Relaxed structures: TiSe

In TiSe, a fraction x of the Ti atoms was replaced by Zr. Every composition used one cell of 16 atoms with 8 of these sites, and the atoms and the lattice relaxed.

ZrTi7Se8 (Cm), relaxed in PBEsol (Quantum ESPRESSO):
{"group": "Cm", "cell": {"a": 12.404, "b": 6.843, "c": 8.969, "beta": 133.56}, "sites": [["Se", "2a", 0.0222, 0.5, 0.7165], ["Se", "2a", 0.0243, 0, 0.7132], ["Se", "2a", 0.444, 0.5, 0.2231], ["Se", "2a", 0.4444, 0, 0.2155], ["Se", "4b", 0.2339, 0.2552, 0.2904], ["Se", "4b", 0.3008, 0.2448, 0.7776], ["Ti", "2a", 0.0314, 0.5, 0.0072], ["Ti", "2a", 0.2248, 0, 0.5034], ["Ti", "2a", 0.2249, 0.5, 0.5067], ["Ti", "4b", 0.0235, 0.2528, 0.4924], ["Ti", "4b", 0.2202, 0.2521, 0.9931], ["Zr", "2a", 0.0272, 0, 0.0075]]}

Zr5Ti3Se8 (Cm), relaxed in PBEsol (Quantum ESPRESSO):
{"group": "Cm", "cell": {"a": 12.543, "b": 6.94, "c": 9.315, "beta": 132.24}, "sites": [["Se", "2a", 0.0218, 0, 0.7154], ["Se", "2a", 0.0226, 0.5, 0.7131], ["Se", "2a", 0.4488, 0, 0.2344], ["Se", "2a", 0.4491, 0.5, 0.2286], ["Se", "4b", 0.2257, 0.2453, 0.277], ["Se", "4b", 0.3009, 0.2555, 0.7784], ["Ti", "2a", 0.0278, 0, 0.0041], ["Ti", "4b", 0.0227, 0.2481, 0.4955], ["Zr", "2a", 0.022, 0.5, 0.0054], ["Zr", "2a", 0.2302, 0.5, 0.5043], ["Zr", "2a", 0.2305, 0, 0.5084], ["Zr", "4b", 0.2242, 0.2483, 0.9923]]}

Zr3TiSe4 (Fdd2), relaxed in PBEsol (Quantum ESPRESSO):
{"group": "Fdd2", "cell": {"a": 11.943, "b": 14.478, "c": 6.903}, "sites": [["Se", "16b", 0.0814, 0.3773, 0.7448], ["Se", "16b", 0.0846, 0.3748, 0.2549], ["Ti", "8a", 0, 0, 0.9971], ["Zr", "8a", 0, 0, 0.5032], ["Zr", "16b", 0.0011, 0.251, 0.0002]]}
